BeZnGe2As4 (I-42m)

The starting structure is a calculated one from the Alexandria database (agm004872009).

r2SCAN: meta-GGA DFT, gave the structure
HSE06: hybrid DFT, relaxed for itself
PBEsol: plane-wave DFT, relaxed for itself
r2SCAN+SOC: meta-GGA DFT, at the r2SCAN geometry

Computing times, on virtual CPUs of a shared AMD EPYC server
Method | k-points | One run
r2SCAN | 9×9×9 | 2.8 min on 1 CPU
PBEsol | 9×9×9 | 1.8 min on 1 CPU
r2SCAN+SOC | 9×9×9 | 3.2 min on 2 CPUs
r2SCAN0+SOC | 3×3×3 | 4.9 min on 6 CPUs
HSE06 | 9×9×9 | 68 s on 16 CPUs
One run is the wall time to compute the 8-atom cell from scratch, at fixed geometry with those k-points, plus any analysis of its bands, orbitals and charges, which differs between methods. Semilocal runs correct the energies, forces and stresses of r2SCAN0+SOC for a coarse k-mesh, and a single run's time leaves them out.

Property | r2SCAN | HSE06 | PBEsol | r2SCAN+SOC
Band gap (eV) | 0.09 | 0.46 | 0.00 | 0.00
Formation energy (eV/atom) | −0.227 | −0.233 | −0.132 | n/a
Volume per atom (Å³) | 21.05 | 21.12 | 20.87 | n/a
Harmonic-mean electron mass (m_e) | n/a | 0.128 | n/a | n/a
Harmonic-mean hole mass (m_e) | n/a | 0.14 | n/a | n/a
Highest TO phonon at Γ (cm⁻¹) | 522 | n/a | 531 | n/a

At 0 K, r2SCAN finds no imaginary vibration at the zone centre.

The crystal is tetragonal (I-42m). Its primitive cell in POSCAR format:
BeZnGe2As4
1.0
-2.7683 2.7683 5.4943
2.7683 -2.7683 5.4943
2.7683 2.7683 -5.4943
Be Zn Ge As
1 1 2 4
Direct
0 0 0
0.5 0.5 0
0.25 0.75 0.5
0.75 0.25 0.5
0.8791 0.3524 0
0.6476 0.6476 0.5266
0.3524 0.8791 0
0.1209 0.1209 0.4734

Be has 4 As at 2.25 Å; Zn has 4 As at 2.42 Å; Ge has 4 As at 2.45 Å.